Crystal record: Hf3TiN4Br4 (Pm)

This crystal was modelled from ZrNBr (R-3m) by replacing Zr by Ti, then replacing 75% of the Ti by Hf in an ordered pattern.

Our DFT code relaxed the cell in r2SCAN+D3(BJ), with our DFT code's soft PAW datasets, plane waves to 500 eV, Gaussian smearing of 0.02 eV. A copy was also relaxed with the hybrid HSE06+D3(BJ) (our DFT code) and rVV10 (our DFT code).

Computing times, on virtual CPUs of a shared AMD EPYC server
Method | k-points | One run
r2SCAN+D3(BJ) (our DFT code) | 8×5×3 | 2.6 min on 1 CPU
rVV10 (our DFT code) | 8×5×3 | 83 s on 1 CPU
GLLB-SC (GPAW) | 8×5×3 | not given
MGGAC (VASP) | 8×5×3 | not given
r2SCAN0+SOC (our DFT code) | 4×3×2 | 5.7 min on 6 CPUs
HSE06+D3(BJ) (our DFT code) | 5×3×2 | 73 s on 2 CPUs
PBEsol+DMFT (w2dynamics) | 10×6×4 | not given
One run is the wall time to compute the 12-atom cell from scratch, at fixed geometry with those k-points, plus any analysis of its bands, orbitals and charges, which differs between methods. Semilocal runs correct the energies, forces and stresses of HSE06+D3(BJ) (our DFT code) for a coarse k-mesh, and a single run's time leaves them out. DMFT's k-points and times are for primitive cells, which can have fewer atoms, and one run covers its bands and all the iterations of its loop.

The formation energy's elemental references include the Br2 molecule. HSE06+D3(BJ) (our DFT code): In tests on layered crystals, this functional made a layer's own lattice about 1% too small, and put the layers about 3% too close. The HSE06+D3(BJ) k-mesh is coarse, which can put its gap about 0.05 eV off.

The crystal is monoclinic (Pm). Its primitive cell in fractional coordinates:
a, b, c = 3.566, 6.165, 9.929 Å; α, β, γ = 101.93°, 90°, 90°
N 0 0.7923 0.4103
N 0.5 0.3148 0.4105
N 0 0.1944 0.5841
N 0.5 0.6962 0.5854
Br 0.5 0.1115 0.8342
Br 0 0.6115 0.8342
Br 0.5 0.8853 0.1693
Br 0 0.3934 0.1696
Hf 0 0.8769 0.6302
Hf 0.5 0.3772 0.6313
Hf 0 0.1231 0.3626
Ti 0.5 0.6233 0.3783

Method | Band gap (eV) | Formation energy (eV/atom) | Volume per atom (Å³) | Bulk modulus (GPa)
r2SCAN+D3(BJ) | 1.59 | −1.928 | 17.80 | n/a
HSE06+D3(BJ) | 2.24 | −1.858 | 17.19 | 66
rVV10 | 1.28 | −1.741 | 18.32 | 57

In r2SCAN+D3(BJ) the gap is indirect; the valence edge is mainly N p and Br p; the conduction edge is mainly Ti d and Hf d. r2SCAN0 typically makes a semiconductor's gap 0.7 eV too wide. The hybrid r2SCAN0+SOC in our DFT code disagrees on the band gap, giving 3.13 eV. Dynamical mean-field theory (PBEsol+DMFT in w2dynamics; U = 4.6 eV and J = 0.57 eV on Ti d; a static U of 3 eV on Br p and 6 eV on N p) describes the paramagnet at 600 K. Such results depend on U and J, and a gap is typically 0.6 eV off. The paramagnet is an insulator, whose states are 2% Ti d just below the gap and 58% just above. It has a gap of about 1.9 eV and no large unscreened d moment.

At 0 K, r2SCAN+D3(BJ) finds no imaginary vibration at the zone centre. Its r2SCAN+D3(BJ) energy of mixing from TiNBr and HfNBr in the R-3m structure is +13 meV/atom.